Trigonal SrCa2Mg2Ga2 from first principles

The starting structure is a calculated one from the Alexandria database (agm004551772).

We optimised the atoms and lattice with plane-wave r2SCAN in our DFT code, keeping the symmetry. We then ran the hybrid HSE06 (our DFT code) on the result. For comparison we relaxed it with PBEsol (our DFT code) and the machine-learned potential PET-OMat-S.

Computing times, on virtual CPUs of a shared AMD EPYC server
Method | k-points | One run
r2SCAN (our DFT code) | 8×8×8 | 68 s on 1 CPU
r2SCAN (VASP) | 8×8×8 | not given
PBEsol (our DFT code) | 8×8×8 | 50 s on 1 CPU
r2SCAN+SOC (our DFT code) | 8×8×8 | 82 s on 2 CPUs
HSE06 (our DFT code) | 8×8×8 | 42 s on 12 CPUs
PET-OMat-S | n/a | under 1 s on 1 CPU
One run is the wall time to compute the 7-atom cell from scratch, at fixed geometry with those k-points, plus any analysis of its bands, orbitals and charges, which differs between methods.

HSE06 tends to make a metal's bands too wide and its moments too large, so a GGA is often nearer to measurement. The density of states is a broadened average over interpolated bands, and can be 20% or more from the value at the Fermi level itself.

The crystal is trigonal (R-3m). Its primitive cell in fractional coordinates:
a, b, c = 4.871, 4.871, 10.07 Å; α, β, γ = 104°, 90°, 60°
Mg 0.4097 0.1806 0.771
Mg 0.5903 0.8194 0.229
Ca 0.1309 0.7382 0.6072
Ca 0.8691 0.2618 0.3928
Ga 0.2501 0.4998 0.2497
Ga 0.7499 0.5002 0.7503
Sr 0 0 0

Property | r2SCAN | HSE06 | PBEsol | PET-OMat-S
Formation energy (eV/atom) | −0.314 | n/a | −0.273 | −0.258
Volume per atom (Å³) | 28.39 | n/a | 27.51 | 28.64
Bulk modulus (GPa) | n/a | n/a | 31 | 28
Density of states at E_F (states/eV per atom) | 0.35 | 0.26 | 0.47 | n/a
Shear modulus (GPa) | n/a | n/a | 23 | 20
Debye temperature from elasticity (K) | n/a | n/a | 299 | 278
Highest phonon at Γ (cm⁻¹) | n/a | n/a | 245 | 236

It has no band gap in r2SCAN. It has none in HSE06 either.

At 0 K, PBEsol finds no imaginary vibration at the zone centre, though PET-OMat-S finds it unstable, with imaginary vibration in a supercell of 28 atoms (down to 26i cm⁻¹).